Relaxed structures: HfZrS3Se

One point defect at a time was put into HfZrS3Se: Se-on-S antisite (site 1 of 3); S vacancy (site 3 of 3); Se-on-S antisite (site 3 of 3). The perfect cell has 24 atoms. Its lattice was held, and the atoms relaxed.

A neutral Se-on-S antisite (site 1 of 3) in HfZrS3Se (Pm), 24-atom cell, relaxed in PBE+D3(BJ) (VASP):
24
Lattice="-5.8335 0 6.294 5.8547 0 6.3144 -5.8441 7.2949 -0.0102" pbc="T T T"
S -4.365 5.473 2.108
Hf 0.031 0 3.112
Hf -5.784 3.65 3.124
Se -1.595 1.82 4.19
Se -7.439 5.475 4.18
Se -1.583 5.464 4.188
S -4.368 0 5.217
S 1.468 3.643 5.237
S -4.376 3.652 5.227
Se 1.623 0 5.25
Zr -5.798 1.824 6.3
Zr -0.002 1.841 6.327
Zr -5.846 5.454 6.317
Zr 0.046 5.471 6.31
S -1.426 0 7.378
S 4.43 0 7.369
S -7.267 3.626 7.373
S -1.423 3.668 7.383
S -4.354 1.822 8.412
S 1.483 1.827 8.425
S -4.361 5.468 8.414
Hf 0.065 0 9.437
Hf -5.774 3.645 9.428
Se -1.572 1.83 10.492

A neutral S vacancy (site 3 of 3) in HfZrS3Se (Pm), 24-atom cell, spin-polarized, relaxed in PBE+D3(BJ) (VASP):
23
Lattice="-5.8335 0 6.294 5.8547 0 6.3144 -5.8441 7.2949 -0.0102" pbc="T T T"
S -4.381 5.466 2.126
Hf 0.037 0 3.156
Se -1.581 5.556 4.14
Se -1.577 1.859 4.236
Se -7.421 5.436 4.226
S -4.315 3.521 5.149
S 1.529 3.774 5.159
S 1.399 0 5.325
S -4.264 0 5.372
Zr 0.193 2.078 6.145
Zr -5.651 5.217 6.135
Zr -5.89 1.764 6.396
Zr -0.046 5.531 6.406
S -1.462 3.601 7.33
S -7.306 3.694 7.32
S 4.32 0 7.481
S -4.37 1.829 8.43
S 1.424 1.75 8.37
S -4.42 5.544 8.36
Hf -5.832 3.715 9.346
Hf 0.012 3.58 9.357
Hf 0.249 0 9.731
Se -1.57 1.739 10.444

A neutral Se-on-S antisite (site 3 of 3) in HfZrS3Se (Pm), 24-atom cell, relaxed in PBE+D3(BJ) (VASP):
24
Lattice="-5.8335 0 6.294 5.8547 0 6.3144 -5.8441 7.2949 -0.0102" pbc="T T T"
S -4.363 5.469 2.115
Hf 0.053 0 3.134
Hf -5.79 3.649 3.122
Se -1.58 1.827 4.191
Se -7.424 5.467 4.18
Se -1.584 5.468 4.198
S -4.367 0 5.233
S 1.482 0 5.232
S -4.359 3.63 5.214
S 1.485 3.664 5.225
Zr -5.808 1.823 6.308
Zr 0.074 1.841 6.308
Zr -5.77 5.454 6.297
Zr 0.036 5.472 6.318
Se -1.572 0 7.363
S 4.432 0 7.386
S -7.248 3.65 7.361
S -1.404 3.645 7.371
S -4.353 1.825 8.419
S 1.495 1.816 8.425
S -4.349 5.479 8.415
Hf -5.78 3.646 9.427
Hf 0.081 0 9.458
Se -1.574 1.826 10.502
